Relaxed structures: SiSe2

Films of SiSe2 with (110) faces were cut to different thicknesses. Each has the bulk's composition, and bare surfaces. The in-plane lattice was held at the bulk's, and all atoms relaxed.

The (110) surface of SiSe2 (I-42d), 6.3 Å film, relaxed in PBE (VASP):
9
Lattice="6.2519 -0.0035 0 -0.5292 6.2294 0 0 0 17.4617" pbc="T T F"
Se 1.42 2.293 5.467
Se 3.282 5.43 6.752
Si 2.571 3.249 6.933
Si 3.018 0.098 8.731
Se 0.276 5.64 8.653
Se 3.516 2.36 8.809
Si 6.092 0.274 10.528
Se 3.45 5.612 10.71
Se 0.696 1.505 11.994

The (110) surface of SiSe2 (I-42d), 8.5 Å film, relaxed in PBE (VASP):
12
Lattice="6.2519 -0.0035 0 -0.5292 6.2294 0 0 0 19.578" pbc="T T F"
Se 1.127 2.294 5.626
Se 3.301 5.329 6.769
Si 2.48 3.183 6.954
Se 3.675 2.269 8.66
Si 3.098 0.022 8.752
Se 0.361 5.583 8.804
Si 6.224 0.021 10.826
Se 3.487 5.581 10.774
Se 0.549 2.27 10.918
Si 5.606 3.181 12.624
Se 0.175 5.331 12.809
Se 4.253 2.292 13.952

The (110) surface of SiSe2 (I-42d), 10.6 Å film, relaxed in PBE (VASP):
15
Lattice="6.2519 -0.0035 0 -0.5292 6.2294 0 0 0 21.6943" pbc="T T F"
Se 1.159 2.293 5.619
Se 3.297 5.35 6.75
Si 2.5 3.196 6.949
Si 3.121 0.047 8.742
Se 3.692 2.292 8.664
Se 0.383 5.6 8.821
Se 3.514 5.536 10.732
Si 6.243 0.004 10.847
Se 0.501 2.259 10.962
Se 0.175 5.373 12.873
Se 3.749 2.354 13.03
Si 5.939 3.112 12.953
Si 2.748 3.466 14.745
Se 0.669 2.491 14.944
Se 3.536 4.879 16.076
